Sb4Se4BrCl3 (Cm)

Sb4Se4BrCl3 was derived from SbSeCl (P63mc) by replacing 25% of the Cl by Br in an ordered pattern.

How was it computed?
The geometry is from r2SCAN+D3(BJ) (our DFT code, 500 eV cutoff) under symmetry constraints. Single-point runs followed with the hybrid HSE06+D3(BJ) (VASP). Values from rVV10 (our DFT code) follow a separate relaxation.

Computing times, on virtual CPUs of a shared AMD EPYC server
Method | k-points | One run
r2SCAN+D3(BJ) (our DFT code) | 6×6×6 | 2.2 min on 2 CPUs
rVV10 (our DFT code) | 6×6×6 | 1.7 min on 2 CPUs
r2SCAN+D3(BJ)-ATM (our DFT code) | 6×6×6 | 2.3 min on 2 CPUs
HSE06+D3(BJ) (VASP) | 3×3×3 | not given
One run is the wall time to compute the 12-atom cell from scratch, at fixed geometry with those k-points, plus any analysis of its bands, orbitals and charges, which differs between methods.

Spin-orbit coupling is left out of the properties listed below, though the crystal holds Sb. The formation energy's elemental references include the Br2 molecule.

Where are the atoms?
The crystal is monoclinic, Cm (No. 8), with a = 25.830 Å, b = 3.991 Å, c = 6.909 Å, β = 105.5°. Its sites are Br 2a (0.0743, 0, 0.078); Cl 2a (0.5666, 0, 0.563), 2a (0.3199, 0, 0.314), 2a (0.8205, 0, 0.826); Se 2a (0.1886, 0, 0.852), 2a (0.6892, 0, 0.359), 2a (0.9349, 0, 0.270), 2a (0.4352, 0, 0.768); Sb 2a (0.9966, 0, 0.662), 2a (0.4967, 0, 0.165), 2a (0.7503, 0, 0.082), 2a (0.2509, 0, 0.585).

What does the calculation predict?
Band gap (eV): r2SCAN+D3(BJ) gives 1.10, HSE06+D3(BJ) gives 1.41, rVV10 gives 0.75
Formation energy (eV/atom): r2SCAN+D3(BJ) gives −0.589, rVV10 gives −0.607
Volume per atom (Å³): r2SCAN+D3(BJ) gives 28.60, rVV10 gives 29.21
Bulk modulus (GPa): rVV10 gives 28

In r2SCAN+D3(BJ) the gap is nearly direct in this ordered cell; the conduction edge is mainly Sb p.

What is known of its stability?
At 0 K, r2SCAN+D3(BJ) finds no imaginary vibration at the zone centre.